Relaxed structures: ZrAgZnSn

In ZrAgZnSn, one Sn atom in 8 was replaced by Ge or Cd. All runs used one cell of 32 atoms, in which the atoms and the lattice relaxed.

Ge substituting for Sn in ZrAgZnSn (Pmmm), 1 in 8, relaxed in r2SCAN:
{"group": "Fmmm", "cell": {"a": 8.803, "b": 16.36, "c": 16.776}, "sites": [["Ag", "16k", 0.25, 0.1257, 0.25], ["Ag", "16o", 0.2491, 0.1245, 0.5], ["Ge", "4a", 0, 0, 0], ["Sn", "4b", 0, 0, 0.5], ["Sn", "8c", 0, 0.25, 0.25], ["Sn", "8h", 0, 0.2496, 0], ["Sn", "8i", 0, 0, 0.2499], ["Zn", "16j", 0.25, 0.25, 0.1251], ["Zn", "16n", 0.2491, 0, 0.3763], ["Zr", "16m", 0, 0.1207, 0.1212], ["Zr", "16m", 0, 0.125, 0.375]]}

Ge substituting for Sn in ZrAgZnSn (Pmmm), 1 in 8, relaxed in PBEsol:
{"group": "Fmmm", "cell": {"a": 8.689, "b": 16.23, "c": 16.662}, "sites": [["Ag", "16k", 0.25, 0.1257, 0.25], ["Ag", "16o", 0.2495, 0.1244, 0], ["Ge", "4b", 0, 0, 0.5], ["Sn", "4a", 0, 0, 0], ["Sn", "8c", 0, 0.25, 0.25], ["Sn", "8h", 0, 0.2497, 0.5], ["Sn", "8i", 0, 0, 0.2501], ["Zn", "16j", 0.25, 0.25, 0.125], ["Zn", "16n", 0.2496, 0, 0.1236], ["Zr", "16m", 0, 0.1209, 0.3787], ["Zr", "16m", 0, 0.1249, 0.125]]}

Ge substituting for Sn in ZrAgZnSn (Pmmm), 1 in 8, relaxed in r2SCAN+rVV10:
{"group": "Fmmm", "cell": {"a": 8.747, "b": 16.297, "c": 16.721}, "sites": [["Ag", "16k", 0.25, 0.1257, 0.25], ["Ag", "16o", 0.2492, 0.1245, 0.5], ["Ge", "4a", 0, 0, 0], ["Sn", "4b", 0, 0, 0.5], ["Sn", "8c", 0, 0.25, 0.25], ["Sn", "8h", 0, 0.2496, 0], ["Sn", "8i", 0, 0, 0.2499], ["Zn", "16j", 0.25, 0.25, 0.1251], ["Zn", "16n", 0.2492, 0, 0.3763], ["Zr", "16m", 0, 0.1208, 0.1212], ["Zr", "16m", 0, 0.125, 0.375]]}

Ge substituting for Sn in ZrAgZnSn (Pmmm), 1 in 8, relaxed in HSE06:
{"group": "Fmmm", "cell": {"a": 8.885, "b": 16.368, "c": 16.739}, "sites": [["Ag", "16k", 0.25, 0.1257, 0.25], ["Ag", "16o", 0.249, 0.1248, 0], ["Ge", "4b", 0, 0, 0.5], ["Sn", "4a", 0, 0, 0], ["Sn", "8c", 0, 0.25, 0.25], ["Sn", "8h", 0, 0.2495, 0.5], ["Sn", "8i", 0, 0, 0.2501], ["Zn", "16j", 0.25, 0.25, 0.1251], ["Zn", "16n", 0.2492, 0, 0.1237], ["Zr", "16m", 0, 0.1206, 0.3789], ["Zr", "16m", 0, 0.125, 0.1251]]}

Cd substituting for Sn in ZrAgZnSn (Pmmm), 1 in 8, relaxed in r2SCAN:
{"group": "Fmmm", "cell": {"a": 8.765, "b": 16.422, "c": 16.955}, "sites": [["Ag", "16k", 0.25, 0.1236, 0.25], ["Ag", "16o", 0.2447, 0.1228, 0.5], ["Cd", "4b", 0, 0, 0.5], ["Sn", "4a", 0, 0, 0], ["Sn", "8c", 0, 0.25, 0.25], ["Sn", "8h", 0, 0.2491, 0.5], ["Sn", "8i", 0, 0, 0.2492], ["Zn", "16j", 0.25, 0.25, 0.1245], ["Zn", "16n", 0.2435, 0, 0.3788], ["Zr", "16m", 0, 0.1254, 0.1244], ["Zr", "16m", 0, 0.1269, 0.3727]]}

Cd substituting for Sn in ZrAgZnSn (Pmmm), 1 in 8, relaxed in PBEsol:
{"group": "Fmmm", "cell": {"a": 8.655, "b": 16.292, "c": 16.827}, "sites": [["Ag", "16k", 0.25, 0.1237, 0.25], ["Ag", "16o", 0.2453, 0.123, 0], ["Cd", "4a", 0, 0, 0], ["Sn", "4b", 0, 0, 0.5], ["Sn", "8c", 0, 0.25, 0.25], ["Sn", "8h", 0, 0.2493, 0], ["Sn", "8i", 0, 0, 0.2506], ["Zn", "16j", 0.25, 0.25, 0.1245], ["Zn", "16n", 0.2437, 0, 0.1212], ["Zr", "16m", 0, 0.1254, 0.3754], ["Zr", "16m", 0, 0.1268, 0.127]]}

Cd substituting for Sn in ZrAgZnSn (Pmmm), 1 in 8, relaxed in r2SCAN+rVV10:
{"group": "Fmmm", "cell": {"a": 8.707, "b": 16.362, "c": 16.895}, "sites": [["Ag", "16k", 0.25, 0.1237, 0.25], ["Ag", "16o", 0.2449, 0.1229, 0], ["Cd", "4a", 0, 0, 0], ["Sn", "4b", 0, 0, 0.5], ["Sn", "8c", 0, 0.25, 0.25], ["Sn", "8h", 0, 0.2491, 0], ["Sn", "8i", 0, 0, 0.2508], ["Zn", "16j", 0.25, 0.25, 0.1245], ["Zn", "16n", 0.2437, 0, 0.1212], ["Zr", "16m", 0, 0.1254, 0.3756], ["Zr", "16m", 0, 0.1268, 0.1272]]}

Cd substituting for Sn in ZrAgZnSn (Pmmm), 1 in 8, relaxed in HSE06:
{"group": "Fmmm", "cell": {"a": 8.854, "b": 16.426, "c": 16.924}, "sites": [["Ag", "16k", 0.25, 0.1235, 0.25], ["Ag", "16o", 0.245, 0.1232, 0], ["Cd", "4a", 0, 0, 0], ["Sn", "4b", 0, 0, 0.5], ["Sn", "8c", 0, 0.25, 0.25], ["Sn", "8h", 0, 0.2489, 0], ["Sn", "8i", 0, 0, 0.2507], ["Zn", "16j", 0.25, 0.25, 0.1245], ["Zn", "16n", 0.2436, 0, 0.1213], ["Zr", "16m", 0, 0.1254, 0.3756], ["Zr", "16m", 0, 0.1271, 0.1276]]}
